Monoclinic Na3Ag2V2F13 from first principles

The starting structure is that of Na5Zr2F13 (C2/m), with Zr replaced by V, and the Na on one of its sites replaced by Ag.

Method
VASP relaxed the atoms and the lattice in PBE+U, with PBE PAW potentials (F, Na_pv, V_pv, Ag), a 520 eV cutoff, Gaussian smearing of 0.05 eV, U = 3.25 eV on V d and 5×5×3 k-points along the computed cell's own vectors. r2SCAN was run once at that geometry, with no U, from the same starting spins. The spins are collinear and spin–orbit coupling is left out, so no moment has an orbital part. An atom's moment is the part within a sphere round it, so the atoms' moments needn't add up to the cell's. In a test, such moments on V to Ni lay typically 0.2 to 0.4 μB from measured ordered moments. In a test, a search of spin orders like the one below ended with antiparallel spins for three in four known antiferromagnets, and with parallel ones for seven in eight ferromagnets.

Computing times, on virtual CPUs of a shared Intel Xeon server
Method | k-points | Work | Runs | Total CPU time
PBE+U (VASP) | 5×5×3 | 1 cell of 20 atoms, relaxed | 4 | 2.7 h
r2SCAN (VASP) | 5×5×3 | 1 cell of 20 atoms, fixed geometry | 1 | 96 min
A total includes any relaxation, mostly from another method's geometry, and further runs for band edges, spin states, other properties or references, whose cells and meshes can differ.

The PBE+U formation energy is against the pure elements, each relaxed by the same method but with no U on V. It includes the fitted corrections of Wang et al. (2021) that the Materials Project uses: −0.462 eV for each F and −1.700 eV for each V. In a test on known compounds, such values lay typically 0.05 eV per atom from measured enthalpies, and over 0.18 in one case of ten. It doesn't show whether the crystal is stable against other compounds.

Structure
The crystal is monoclinic, C2/m (No. 12), with a = 11.354 Å, b = 5.550 Å, c = 8.440 Å, β = 95.7°. These and the sites are of the conventional cell, and the computed one has 20 atoms.

Element | Site | Position | Spin moment in PBE+U (μB) | Spin moment in r2SCAN (μB)
F | 8j | 0.1808, 0.2228, 0.1480 | 0.00 | 0.00
F | 8j | 0.4477, 0.2773, 0.2562 | 0.00 | 0.00
F | 8j | 0.1353, 0.2096, 0.4222 | −0.01 | −0.02
F | 2a | 0, 0, 0 | −0.02 | −0.02
Na | 4i | 0.2192, 0, 0.6575 | 0.00 | 0.00
Na | 2d | 0, 1/2, 1/2 | 0.00 | 0.00
V | 4i | 0.0784, 0, 0.2456 | 1.03 | 1.02
Ag | 4i | 0.3764, 0, 0.0571 | −0.01 | −0.02

Results
Net spin moment of the 20-atom cell: PBE+U gives 2.00 μB, r2SCAN gives 2.01 μB
Formation energy: PBE+U gives −2.660 eV/atom
Volume: PBE+U gives 13.23 Å³ per atom

In PBE+U the state given has parallel spins, and a gap at the computed k-points. Its spins started with sizes of 3 μB on V. The crystal was first relaxed from a start with parallel spins, and one other pattern of signs was then tried at that geometry. The first state is the one given. The other had antiparallel spins that cancel, and lay within 1 meV per atom of V of it, above or below. So small a difference leaves the true order open. The relaxation kept the symmetry of the atoms and their starting spins. Any distortions of under 0.02 Å were then averaged out.